Relaxed structures: Ba2AuP

Films of Ba2AuP with (11-20) faces were cut to different thicknesses. Each has the bulk's composition, and bare surfaces. Indices refer to the conventional cell of the ordered crystal (R3m). The in-plane lattice was held at the bulk's, and all atoms relaxed.

The (11-20) surface of Ba2AuP (R3m), 4.6 Å film, relaxed in HSE06:
8
Lattice="8.4831 0.0465 0 -2.5855 7.6191 0 0 0 15.2766" pbc="T T F"
Ba -1.161 3.609 6.638
Ba 2.949 5.575 6.621
Au 0.025 6.982 6.611
P 6.416 0.788 6.89
P 5.124 4.598 8.386
Ba -2.453 7.418 8.639
Ba 4.242 1.765 8.656
Au 1.318 3.172 8.666

The (11-20) surface of Ba2AuP (R3m), 4.6 Å film, relaxed in PBEsol:
8
Lattice="8.1792 -0.0006 0 -2.5343 7.4684 0 0 0 15.2766" pbc="T T F"
Ba 2.798 5.348 6.549
Ba -1.139 3.604 6.66
Au 0.058 6.855 6.735
P 6.127 0.735 6.819
Au 1.325 3.121 8.541
P 4.859 4.469 8.457
Ba -2.407 7.338 8.617
Ba 4.066 1.614 8.728

The (11-20) surface of Ba2AuP (R3m), 4.6 Å film, relaxed in r2SCAN:
8
Lattice="8.3774 0.0189 0 -2.578 7.597 0 0 0 15.2766" pbc="T T F"
Ba -1.156 3.641 6.624
Ba 2.882 5.504 6.596
Au 0.024 6.947 6.698
P 6.323 0.767 6.842
P 5.034 4.566 8.435
Au 1.313 3.149 8.578
Ba 4.171 1.706 8.68
Ba -2.445 7.439 8.653

The (11-20) surface of Ba2AuP (R3m), 6.8 Å film, relaxed in HSE06:
12
Lattice="8.4831 0.0465 0 -2.5855 7.6191 0 0 0 17.5532" pbc="T T F"
Ba 3.067 5.646 6.486
P 6.467 0.831 6.618
Au 0.038 6.739 6.593
Ba 7.185 3.716 6.688
Ba 0.066 0.014 8.777
Ba 4.306 1.418 8.777
Au 1.381 3.47 8.777
P 4.975 4.57 8.777
P 6.467 0.831 10.935
Ba 7.185 3.716 10.865
Au 0.038 6.739 10.96
Ba 3.067 5.646 11.068

The (11-20) surface of Ba2AuP (R3m), 6.8 Å film, relaxed in PBEsol:
12
Lattice="8.1792 -0.0006 0 -2.5343 7.4684 0 0 0 17.5532" pbc="T T F"
Ba 2.889 5.443 6.491
P 6.208 0.772 6.639
Ba -1.216 3.629 6.734
Au 0.009 6.601 6.772
Ba 0.094 0.046 8.777
Ba 4.065 1.331 8.777
Au 1.387 3.458 8.777
P 4.738 4.436 8.777
Ba -1.216 3.629 10.819
Au 0.009 6.601 10.781
P 6.208 0.772 10.914
Ba 2.889 5.443 11.062

The (11-20) surface of Ba2AuP (R3m), 6.8 Å film, relaxed in r2SCAN:
12
Lattice="8.3774 0.0189 0 -2.578 7.597 0 0 0 17.5532" pbc="T T F"
Ba 2.988 5.581 6.479
P 6.373 0.807 6.596
Ba 7.115 3.698 6.685
Au 0.028 6.7 6.757
Ba 0.08 0.045 8.777
Ba 4.206 1.396 8.777
Au 1.36 3.466 8.777
P 4.898 4.541 8.777
Au 0.028 6.7 10.796
Ba 7.115 3.698 10.868
P 6.373 0.807 10.957
Ba 2.988 5.581 11.074

The (11-20) surface of Ba2AuP (R3m), 9.1 Å film, relaxed in HSE06:
16
Lattice="8.4831 0.0465 0 -2.5855 7.6191 0 0 0 19.8297" pbc="T T F"
P 6.37 0.923 6.64
Ba 7.172 3.769 6.565
Ba 2.982 5.697 6.564
Au 1.303 3.361 8.594
P 5.077 4.732 8.561
Au 0.369 6.055 8.593
Ba -0.038 0.167 8.834
Ba 4.294 1.63 8.835
Ba -1.331 3.977 10.995
Ba 3.002 5.44 10.995
Au 1.662 2.246 11.236
Au 0.01 7.171 11.236
P 6.369 0.922 11.268
P 5.077 4.733 13.19
Ba 4.275 1.887 13.265
Ba 5.88 7.578 13.265

The (11-20) surface of Ba2AuP (R3m), 9.1 Å film, relaxed in PBEsol:
16
Lattice="8.1792 -0.0006 0 -2.5343 7.4684 0 0 0 19.8297" pbc="T T F"
Ba -1.233 3.691 6.578
Ba 2.793 5.514 6.577
P 6.138 0.868 6.66
Au 1.263 3.295 8.626
P 4.869 4.602 8.572
Au 0.297 5.91 8.626
Ba 0.002 0.189 8.848
Ba 4.092 1.547 8.847
Ba -1.265 3.924 10.981
Ba 2.825 5.281 10.982
Au 1.565 2.175 11.204
Au -0.005 7.029 11.204
P 6.136 0.868 11.258
P 4.87 4.602 13.17
Ba 4.06 1.78 13.253
Ba -2.5 7.426 13.252

The (11-20) surface of Ba2AuP (R3m), 9.1 Å film, relaxed in r2SCAN:
16
Lattice="8.3774 0.0189 0 -2.578 7.597 0 0 0 19.8297" pbc="T T F"
P 6.287 0.898 6.608
Ba 7.101 3.757 6.55
Ba 2.896 5.636 6.552
Au 1.275 3.347 8.604
P 5 4.696 8.567
Au 0.344 6.029 8.604
Ba -0.013 0.18 8.823
Ba 4.211 1.597 8.824
Ba -1.302 3.979 11.006
Ba 2.922 5.396 11.006
Au 1.633 2.23 11.226
Au -0.014 7.145 11.226
P 6.289 0.898 11.262
P 4.998 4.696 13.222
Ba 4.185 1.838 13.278
Ba 5.812 7.555 13.28

The (11-20) surface of Ba2AuP (R3m), 11.4 Å film, relaxed in HSE06:
20
Lattice="8.4831 0.0465 0 -2.5855 7.6191 0 0 0 22.1063" pbc="T T F"
P 6.394 0.888 6.515
Ba 3.013 5.659 6.543
Ba 7.171 3.749 6.61
Au 0.376 6.02 8.512
Au 1.345 3.347 8.629
P 5.057 4.689 8.631
Ba 4.316 1.565 8.736
Ba -0.032 0.142 8.753
P 6.385 0.905 11.053
Ba 7.128 3.987 11.053
Ba 3.012 5.474 11.053
Au -0.032 7.182 11.053
Ba -0.032 0.142 13.354
Ba 4.316 1.565 13.37
Au 1.345 3.347 13.477
P 5.057 4.689 13.476
Au 0.376 6.02 13.594
Ba 7.171 3.749 15.497
P 6.394 0.888 15.592
Ba 3.013 5.659 15.564

The (11-20) surface of Ba2AuP (R3m), 11.4 Å film, relaxed in PBEsol:
20
Lattice="8.1792 -0.0006 0 -2.5343 7.4684 0 0 0 22.1063" pbc="T T F"
P 6.146 0.827 6.559
Ba -1.236 3.664 6.636
Ba 2.825 5.466 6.582
Au 0.308 5.874 8.579
Au 1.307 3.282 8.666
P 4.861 4.564 8.657
Ba 0.013 0.172 8.778
Ba 4.097 1.491 8.761
P 6.142 0.846 11.053
Ba -1.261 3.88 11.053
Ba 2.827 5.3 11.053
Au -0.066 7.07 11.053
Ba 0.013 0.172 13.328
Ba 4.097 1.491 13.345
Au 1.307 3.282 13.44
P 4.861 4.564 13.449
Au 0.308 5.874 13.527
P 6.146 0.827 15.547
Ba -1.236 3.664 15.47
Ba 2.825 5.466 15.525

The (11-20) surface of Ba2AuP (R3m), 11.4 Å film, relaxed in r2SCAN:
20
Lattice="8.3774 0.0189 0 -2.578 7.597 0 0 0 22.1063" pbc="T T F"
P 6.305 0.862 6.495
Ba 2.928 5.599 6.53
Ba 7.1 3.732 6.594
Au 0.353 5.993 8.527
P 4.983 4.655 8.628
Ba -0.001 0.156 8.748
Ba 4.223 1.536 8.734
Au 1.314 3.335 8.651
P 6.304 0.879 11.053
Ba -1.313 3.938 11.053
Ba 2.931 5.421 11.053
Au -0.06 7.163 11.053
Ba -0.001 0.156 13.359
Ba 4.223 1.536 13.373
Au 1.314 3.335 13.456
P 4.983 4.655 13.478
Au 0.353 5.993 13.579
Ba 7.1 3.732 15.512
P 6.305 0.862 15.612
Ba 2.928 5.599 15.576
